Relaxed structures: Sm

Films of Sm with (0001) faces were cut to different thicknesses. Each has the bulk's composition, and bare surfaces. The in-plane lattice was held at the bulk's, and all atoms relaxed.

Sm (R-3m), spin-polarized, relaxed in PBE (VASP):
{"group": "R-3m", "cell": {"a": 3.801, "c": 27.648}, "sites": [["Sm", "3a", 0, 0, 0], ["Sm", "6c", 0, 0, 0.2222]]}

The (0001) surface of Sm (R-3m), 6.1 Å film, spin-polarized, relaxed in PBE (VASP):
2
Lattice="3.8006 0 0 -1.9003 3.2914 0 0 0 16.0678" pbc="T T F"
Sm 1.9 1.097 6.561
Sm 0 0 9.507
